Relaxed structures: Si4Ge3Sn

One point defect at a time was put into Si4Ge3Sn: Si vacancy (next to 4 Si); Si vacancy (next to 2 Ge, 1 Si and 1 Sn); Si-on-Sn antisite. The perfect cell has 32 atoms. Its lattice was held, and the atoms relaxed.

Si4Ge3Sn (Amm2), relaxed in r2SCAN:
{"group": "Amm2", "cell": {"a": 4.002, "b": 8.033, "c": 11.338}, "sites": [["Ge", "2b", 0.5, 0, 0.635], ["Ge", "4e", 0.5, 0.2477, 0.2514], ["Si", "2a", 0, 0, 0.9992], ["Si", "2b", 0.5, 0, 0.1221], ["Si", "4d", 0, 0.2376, 0.8719], ["Sn", "2a", 0, 0, 0.4969]]}

A neutral Si vacancy (next to 4 Si) in Si4Ge3Sn (Amm2), 32-atom cell, relaxed in r2SCAN:
31
Lattice="0 8.0327 0 8.0038 -4.0163 -5.6688 -8.0038 4.0163 -5.6688" pbc="T T T"
Si 0 0.01 -11.24
Ge -1.458 4.101 -10.111
Ge 1.459 4.099 -10.109
Si 1.998 0.081 -9.92
Si -1.998 8.114 -9.92
Ge -1.953 2.148 -8.572
Ge 1.954 2.146 -8.571
Ge -1.943 6.077 -8.565
Ge 1.944 6.076 -8.565
Si -3.96 2.245 -7.15
Si -3.938 6.038 -7.157
Si 3.939 6.038 -7.157
Si 0 2.226 -7.131
Si 3.961 2.244 -7.15
Si 0.001 6.038 -7.129
Sn 0 0.121 -5.692
Sn 4.124 0.122 -5.684
Si -4.025 4.147 -5.699
Si 0 4.138 -5.677
Si 4.026 4.147 -5.699
Sn -4.124 8.156 -5.684
Si -2.029 4.18 -4.312
Si 2.03 4.18 -4.312
Ge 2.033 0.152 -4.063
Ge -2.033 8.185 -4.063
Ge -2.069 2.249 -2.808
Ge 2.071 2.249 -2.808
Ge -1.983 6.112 -2.758
Ge 1.983 6.112 -2.758
Si 0 6.128 -1.317
Sn 0.001 2.383 -1.098

A neutral Si vacancy (next to 4 Si) in Si4Ge3Sn (Amm2), 32-atom cell, relaxed in PBEsol:
31
Lattice="0 8.025 0 7.9767 -4.0125 -5.6615 -7.9767 4.0125 -5.6615" pbc="T T T"
Si 0 0.002 -11.237
Ge -1.408 4.14 -10.195
Ge 1.419 4.137 -10.187
Si 1.987 0.097 -9.907
Si -1.987 8.124 -9.907
Ge -1.953 2.191 -8.601
Ge 1.954 2.188 -8.598
Ge -1.944 6.07 -8.578
Ge 1.946 6.07 -8.575
Si -0.001 2.251 -7.15
Si -3.935 2.247 -7.142
Si 3.936 2.246 -7.139
Si -3.92 6.027 -7.147
Si 0 6.024 -7.139
Si 3.921 6.029 -7.145
Sn 0 0.13 -5.716
Sn 4.069 0.121 -5.661
Si -4.018 4.143 -5.687
Si 0 4.138 -5.669
Si 4.017 4.143 -5.687
Sn -4.066 8.146 -5.666
Si -2.023 4.175 -4.306
Si 2.023 4.175 -4.305
Ge 1.993 0.129 -4.015
Ge -1.993 8.155 -4.015
Ge -2.052 2.252 -2.794
Ge 2.051 2.252 -2.794
Ge -1.949 6.068 -2.708
Ge 1.947 6.067 -2.707
Si -0.002 5.985 -1.185
Sn 0 2.405 -1.066

A neutral Si vacancy (next to 2 Ge, 1 Si and 1 Sn) in Si4Ge3Sn (Amm2), 32-atom cell, relaxed in r2SCAN:
31
Lattice="0 8.0327 0 8.0038 -4.0163 -5.6688 -8.0038 4.0163 -5.6688" pbc="T T T"
Sn 0 3.955 -11.309
Si 0 7.971 -11.295
Ge -2.033 3.925 -9.681
Ge 2.033 3.924 -9.682
Ge -2.07 1.828 -8.426
Ge 2.07 1.828 -8.426
Ge -1.983 5.997 -8.376
Ge 1.983 5.997 -8.376
Si -4.065 2.055 -7.106
Si 4.065 2.055 -7.106
Si -4.043 5.848 -7.098
Si 4.043 5.848 -7.099
Si 0 5.981 -6.935
Sn 0 1.693 -6.716
Sn 3.879 -0.062 -5.633
Si -3.979 3.945 -5.648
Si 3.979 3.945 -5.648
Sn -3.879 7.97 -5.632
Si 0 4.066 -5.52
Ge 1.457 -0.025 -4.389
Ge -1.457 8.008 -4.39
Si -5.974 3.912 -4.261
Si 5.974 3.912 -4.261
Si -1.998 3.995 -4.2
Si 1.998 3.995 -4.2
Ge -1.954 1.929 -2.851
Ge 1.954 1.929 -2.851
Ge -1.944 6.032 -2.845
Ge 1.944 6.032 -2.844
Si 0 1.85 -1.411
Si 0 6.071 -1.409

A neutral Si vacancy (next to 2 Ge, 1 Si and 1 Sn) in Si4Ge3Sn (Amm2), 32-atom cell, relaxed in PBEsol:
31
Lattice="0 8.025 0 7.9767 -4.0125 -5.6615 -7.9767 4.0125 -5.6615" pbc="T T T"
Si 0 7.959 -11.279
Ge -1.993 3.943 -9.625
Ge 1.993 3.943 -9.625
Ge -2.052 1.82 -8.404
Ge 2.051 1.82 -8.404
Ge -1.949 6.03 -8.318
Ge 1.947 6.03 -8.318
Si -4.056 2.056 -7.094
Si 4.056 2.057 -7.095
Si -4.042 5.839 -7.089
Si 4.041 5.838 -7.09
Si -0.002 6.113 -6.796
Sn 0 1.667 -6.676
Sn 3.91 -0.062 -5.614
Si -3.96 3.942 -5.636
Si 3.959 3.942 -5.636
Sn -3.909 7.964 -5.611
Si 0 4.071 -5.524
Ge 1.417 -0.065 -4.476
Ge -1.411 7.958 -4.481
Si -5.954 3.909 -4.254
Si 5.953 3.91 -4.255
Si -1.987 3.974 -4.195
Si 1.986 3.975 -4.195
Ge -1.953 1.882 -2.888
Ge 1.953 1.884 -2.886
Ge -1.944 6.028 -2.865
Ge 1.945 6.027 -2.863
Si -0.001 1.821 -1.438
Si 0 6.074 -1.426
Sn 0 3.943 -0.004

A neutral Si-on-Sn antisite in Si4Ge3Sn (Amm2), 32-atom cell, relaxed in r2SCAN:
{"group": "Imm2", "cell": {"a": 8.033, "b": 16.008, "c": 11.338}, "sites": [["Ge", "4d", 0, 0.1178, 0.377], ["Ge", "4d", 0, 0.3761, 0.3595], ["Ge", "8e", 0.2439, 0.1242, 0.7447], ["Ge", "8e", 0.2487, 0.1236, 0.2527], ["Si", "2a", 0, 0, 0.0008], ["Si", "2a", 0, 0, 0.503], ["Si", "2b", 0, 0.5, 0.9997], ["Si", "4c", 0.2374, 0, 0.1287], ["Si", "4c", 0.2473, 0, 0.6191], ["Si", "4d", 0, 0.1251, 0.8776], ["Si", "4d", 0, 0.2498, 0.0012], ["Si", "4d", 0, 0.3752, 0.8781], ["Si", "8e", 0.2369, 0.2481, 0.1294], ["Sn", "2b", 0, 0.5, 0.5023], ["Sn", "4d", 0, 0.2516, 0.5025]]}

A neutral Si-on-Sn antisite in Si4Ge3Sn (Amm2), 32-atom cell, relaxed in PBEsol:
{"group": "Imm2", "cell": {"a": 8.025, "b": 15.953, "c": 11.323}, "sites": [["Ge", "4d", 0, 0.1238, 0.3589], ["Ge", "4d", 0, 0.3822, 0.3772], ["Ge", "8e", 0.2432, 0.3758, 0.7445], ["Ge", "8e", 0.2488, 0.3764, 0.2529], ["Si", "2a", 0, 0, 0.9998], ["Si", "2b", 0, 0.5, 0.0007], ["Si", "2b", 0, 0.5, 0.5035], ["Si", "4c", 0.2371, 0.5, 0.1287], ["Si", "4c", 0.2473, 0.5, 0.6188], ["Si", "4d", 0, 0.1248, 0.8781], ["Si", "4d", 0, 0.2501, 0.0011], ["Si", "4d", 0, 0.3749, 0.8777], ["Si", "8e", 0.2366, 0.252, 0.1293], ["Sn", "2a", 0, 0, 0.5027], ["Sn", "4d", 0, 0.2481, 0.5028]]}
